Relaxed structures: ZnTe

In ZnTe, one Zn atom in 12 was replaced by Ag or Bi. All runs used one cell of 24 atoms, in which the atoms and the lattice relaxed.

ZnTe (P6422), relaxed in AM05 (SIESTA):
{"group": "P6_422", "cell": {"a": 4.281, "c": 9.786}, "sites": [["Te", "3d", 0, 0.5, "5/6"], ["Zn", "3c", 0, 0.5, "1/3"]]}

Ag substituting for Zn in ZnTe (P6422), 1 in 12, relaxed in r2SCAN (our DFT code):
{"group": "C222", "cell": {"a": 8.577, "b": 15.099, "c": 9.666}, "sites": [["Ag", "2a", 0, 0, 0], ["Te", "2c", 0, 0.5, 0.5], ["Te", "2d", 0, 0, 0.5], ["Te", "4k", 0.25, 0.25, 0.4976], ["Te", "8l", 0.1261, 0.129, 0.8281], ["Te", "8l", 0.1267, 0.375, 0.1658], ["Zn", "2b", 0, 0.5, 0], ["Zn", "4k", 0.25, 0.25, 0.9964], ["Zn", "8l", 0.1231, 0.1256, 0.3339], ["Zn", "8l", 0.1238, 0.3742, 0.6663]]}

Ag substituting for Zn in ZnTe (P6422), 1 in 12, relaxed in PBEsol (our DFT code):
{"group": "C222", "cell": {"a": 8.508, "b": 14.966, "c": 9.508}, "sites": [["Ag", "2a", 0, 0, 0], ["Te", "2c", 0, 0.5, 0.5], ["Te", "2d", 0, 0, 0.5], ["Te", "4k", 0.25, 0.25, 0.4985], ["Te", "8l", 0.1257, 0.1282, 0.8293], ["Te", "8l", 0.1266, 0.3749, 0.166], ["Zn", "2b", 0, 0.5, 0], ["Zn", "4k", 0.25, 0.25, 0.9965], ["Zn", "8l", 0.1232, 0.1257, 0.3342], ["Zn", "8l", 0.1239, 0.3743, 0.6665]]}

Ag substituting for Zn in ZnTe (P6422), 1 in 12, relaxed in AM05 (SIESTA):
{"group": "C222", "cell": {"a": 8.558, "b": 15.041, "c": 9.703}, "sites": [["Ag", "2a", 0, 0, 0], ["Te", "2c", 0, 0.5, 0.5], ["Te", "2d", 0, 0, 0.5], ["Te", "4k", 0.25, 0.25, 0.4985], ["Te", "8l", 0.1256, 0.1282, 0.8292], ["Te", "8l", 0.1264, 0.3748, 0.1659], ["Zn", "2b", 0, 0.5, 0], ["Zn", "4k", 0.25, 0.25, 0.9963], ["Zn", "8l", 0.1236, 0.1255, 0.3342], ["Zn", "8l", 0.124, 0.3743, 0.6667]]}

Bi substituting for Zn in ZnTe (P6422), 1 in 12, relaxed in r2SCAN (our DFT code):
24
Lattice="8.5638 0 0 -4.2819 7.5308 -0.1117 0 -0.1454 10.0092" pbc="T T T"
Te 3.164 2.263 1.407
Te 5.296 5.632 1.563
Te 0.953 5.7 1.644
Te 7.462 1.842 1.657
Zn 0.036 3.678 3.26
Zn 4.318 3.766 3.331
Bi 2.836 -0.044 3.351
Zn 6.55 -0.044 3.351
Te 5.235 1.743 4.946
Te 3.18 5.601 4.933
Te 1.014 1.811 5.028
Te -1.118 5.18 5.184
Zn 3.105 1.832 6.712
Zn 7.396 1.817 6.699
Zn 1.062 5.491 6.662
Zn 5.231 5.613 6.651
Te 4.29 3.676 8.227
Te 2.121 -0.117 8.356
Te 6.37 -0.117 8.356
Te 0.008 3.621 8.373
Zn 0.949 1.685 9.949
Zn 5.344 1.806 9.938
Zn -1.177 5.466 9.888
Zn 3.114 5.48 9.901

Bi substituting for Zn in ZnTe (P6422), 1 in 12, relaxed in PBEsol (our DFT code):
24
Lattice="8.4778 0 0 -4.2389 7.4413 -0.1079 0 -0.1406 9.8797" pbc="T T T"
Te 3.114 2.276 1.384
Te 5.237 5.571 1.55
Te 7.369 1.827 1.643
Te 0.937 5.635 1.607
Zn 0.078 3.639 3.206
Bi 2.829 -0.042 3.308
Zn 6.486 -0.042 3.308
Zn 4.317 3.718 3.302
Te 5.176 1.722 4.901
Te 3.13 5.53 4.865
Te 0.998 1.786 4.958
Te -1.125 5.08 5.124
Zn 3.057 1.846 6.632
Zn 7.302 1.847 6.621
Zn 1.035 5.454 6.574
Zn 5.155 5.606 6.553
Te 4.291 3.644 8.118
Te 2.13 -0.113 8.248
Te 6.325 -0.113 8.248
Te 0.052 3.572 8.269
Zn 0.916 1.61 9.834
Zn 5.274 1.762 9.814
Zn -1.181 5.37 9.756
Zn 3.063 5.369 9.766

Bi substituting for Zn in ZnTe (P6422), 1 in 12, relaxed in AM05 (SIESTA):
24
Lattice="8.5327 0 0 -4.2664 7.4644 -0.1131 0 -0.1452 10.0602" pbc="T T T"
Te 3.117 2.284 1.406
Te 0.954 5.656 1.638
Te 5.251 5.656 1.608
Te 7.389 1.867 1.671
Zn 0.104 3.653 3.283
Zn 4.37 3.724 3.341
Bi 2.948 -0.044 3.368
Zn 6.594 -0.044 3.368
Te 0.985 1.721 5.015
Te 5.22 1.72 4.985
Te 3.122 5.51 4.953
Te -1.149 5.092 5.217
Zn 7.381 1.816 6.747
Zn 3.06 1.852 6.718
Zn 1.023 5.442 6.707
Zn 5.157 5.66 6.663
Te 4.299 3.66 8.243
Te 2.155 -0.116 8.398
Te 6.356 -0.116 8.398
Te 0.033 3.571 8.441
Zn 3.114 5.416 9.937
Zn 0.891 1.572 10.021
Zn 5.289 1.789 9.977
Zn -1.207 5.38 9.966
